Cr6Fe8Ni8As7 (I-42m)

The starting structure is that of Mn6Ni16As7 (Fm-3m), with Mn replaced by Cr, and the Ni on one of its sites replaced by Fe.

VASP relaxed the atoms and the lattice in PBE, with PBE PAW potentials (Cr_pv, Fe_pv, Ni_pv, As), a 520 eV cutoff, Gaussian smearing of 0.1 eV and 4×4×4 k-points along the computed cell's own vectors. The spins are collinear and spin–orbit coupling is left out, so no moment has an orbital part. An atom's moment is the part within a sphere round it, so the atoms' moments needn't add up to the cell's. In a test, such moments on V to Ni lay typically 0.2 to 0.4 μB from measured ordered moments. In a test, a search of spin orders like the one below ended with antiparallel spins for three in four known antiferromagnets, and with parallel ones for seven in eight ferromagnets.

Computing times, on virtual CPUs of a shared Intel Xeon server
Method | k-points | Work | Runs | Total CPU time
PBE (VASP) | 4×4×4 | 1 cell of 29 atoms, relaxed | 15 | 57 h
A total includes any relaxation, mostly from another method's geometry, and further runs for band edges, spin states, other properties or references, whose cells and meshes can differ.

A machine-learned potential finds that the relaxed structure, once disturbed, distorts and gains about 7 meV per atom or more. The PBE formation energy is against the pure elements, each relaxed by the same method, and has no fitted corrections. In a test on known compounds, such values lay typically 0.05 eV per atom from measured enthalpies, and over 0.18 in one case of ten. It doesn't show whether the crystal is stable against other compounds.

The crystal is tetragonal (I-42m). Its 29-atom cell in POSCAR format:
Cr6Fe8Ni8As7
1.0
0 5.7364 5.6493
5.6493 0 5.6493
5.6493 5.7364 0
Cr Fe Ni As
6 8 8 7
Direct
0.827 0.8198 0.1802
0.8122 0.1878 0.8122
0.1802 0.173 0.827
0.8198 0.1802 0.173
0.173 0.827 0.8198
0.1878 0.8122 0.1878
0.1478 0.6241 0.6102
0.618 0.1478 0.6241
0.6102 0.618 0.1478
0.3759 0.8522 0.382
0.6241 0.6102 0.618
0.3898 0.3759 0.8522
0.8522 0.382 0.3898
0.382 0.3898 0.3759
0.1664 0.1667 0.1634
0.4964 0.8366 0.8333
0.8336 0.4964 0.8366
0.8333 0.8336 0.4964
0.1634 0.5036 0.1664
0.1667 0.1634 0.5036
0.5036 0.1664 0.1667
0.8366 0.8333 0.8336
0.4951 0.5049 0.9981
0.9981 0.0019 0.4951
0.5 0 0.5
0.0019 0.4951 0.5049
0.5049 0.9981 0.0019
0 0.5 0
0.5 0.5 0.5

Spin moments in μB, in the same order of atoms:
PBE: −3.07 −3.00 −3.07 3.07 3.07 3.00 −1.88 1.89 −1.88 −1.88 1.89 1.89 1.89 −1.88 0.06 0.06 −0.06 0.06 0.06 −0.06 −0.06 −0.06 −0.01 −0.01 0.00 0.01 0.01 0.00 0.00

Net spin moment of the 29-atom cell: PBE gives 0.01 μB
Formation energy: PBE gives −0.032 eV/atom
Volume: PBE gives 12.63 Å³ per atom

In PBE the state given has antiparallel spins that cancel, and no gap or one of under 0.1 eV. Its spins started with sizes of 3 μB on Cr and 3 μB on Fe. The crystal was first relaxed from a start with parallel spins, and two other patterns of signs were then tried at that geometry. The lower lay 117 meV per atom of Cr or Fe below the first state, so it was relaxed in its turn and is the one given. The first had parallel spins, with a net moment of 32.85 μB for this cell. An order that wasn't tried may lie lower. The relaxation kept the symmetry of the atoms and their starting spins. Any distortions of under 0.02 Å were then averaged out. The crystal started in the space group Fm-3m and ended in I-42m. That change may belong to this one state at 0 K, and need not be seen in a sample.